Magnetic moments of Rb3K2Mn3O6 (I-42d)

The starting structure is that of Rb5Fe3O6 (I-42d), with Fe replaced by Mn, and the Rb on one of its sites replaced by K.

VASP relaxed the atoms and the lattice in PBE+U, with PBE PAW potentials (O, K_sv, Mn_pv, Rb_sv), a 520 eV cutoff, Gaussian smearing of 0.05 eV, U = 3.9 eV on Mn d and 4×4×4 k-points along the computed cell's own vectors. r2SCAN was run once at that geometry, with no U, from the same starting spins. The spins are collinear and spin–orbit coupling is left out, so no moment has an orbital part. An atom's moment is the part within a sphere round it, so the atoms' moments needn't add up to the cell's. In a test, such moments on V to Ni lay typically 0.2 to 0.4 μB from measured ordered moments. In a test, a search of spin orders like the one below ended with antiparallel spins for three in four known antiferromagnets, and with parallel ones for seven in eight ferromagnets.

Computing times, on virtual CPUs of a shared server
Method | k-points | Work | Runs | Total CPU time
PBE+U (VASP) | 4×4×4 | 1 cell of 28 atoms, relaxed | 6 | 12 h
r2SCAN (VASP) | 4×4×4 | 1 cell of 28 atoms, fixed geometry | 1 | 2.6 h
A total includes any relaxation, mostly from another method's geometry, and further runs for band edges, spin states, other properties or references, whose cells and meshes can differ.

In a metal, r2SCAN tends to overstate moments. The PBE+U formation energy is against the pure elements, each relaxed by the same method but with no U on Mn. It includes the fitted corrections of Wang et al. (2021) that the Materials Project uses: −0.687 eV for each O and −1.668 eV for each Mn. In a test on known compounds, such values lay typically 0.05 eV per atom from measured enthalpies, and over 0.18 in one case of ten. It doesn't show whether the crystal is stable against other compounds.

The crystal is tetragonal, I-42d (No. 122), with a = 8.751 Å, c = 15.076 Å. These and the sites are of the conventional cell, and the computed one has 28 atoms.

Element | Site | Position | Spin moment in PBE+U (μB) | Spin moment in r2SCAN (μB)
O | 16e | 0.0596, 0.1785, 0.4196 | 0.00 | 0.07
O | 8d | 0.0198, 3/4, 0.1250 | 0.00 | 0.06
K | 8d | 0.2797, 1/4, 0.1250 | 0.01 | 0.01
Mn | 8d | 1/4, 0.2613, 0.3750 | 4.27 | 4.08
Mn | 4b | 0, 0, 1/2 | 4.43 | 4.28
Rb | 4a | 0, 0, 0 | 0.01 | 0.01
Rb | 8c | 0, 0, 0.2447 | 0.00 | 0.00

Net spin moment of the 28-atom cell: PBE+U gives 28.00 μB, r2SCAN gives 28.00 μB
Formation energy: PBE+U gives −1.631 eV/atom
Volume: PBE+U gives 20.61 Å³ per atom

In PBE+U the state given has parallel spins, and no gap or one of under 0.1 eV. Its spins started with sizes of 5 μB on Mn. The crystal was first relaxed from a start with parallel spins, and two other patterns of signs were then tried at that geometry. The first state is the one given. The nearest other had antiparallel spins that don't cancel, with a net moment of 18.43 μB for this cell, and lay 19 meV per atom of Mn above it. An order that wasn't tried may lie lower. The relaxation kept the symmetry of the atoms and their starting spins. Any distortions of under 0.02 Å were then averaged out.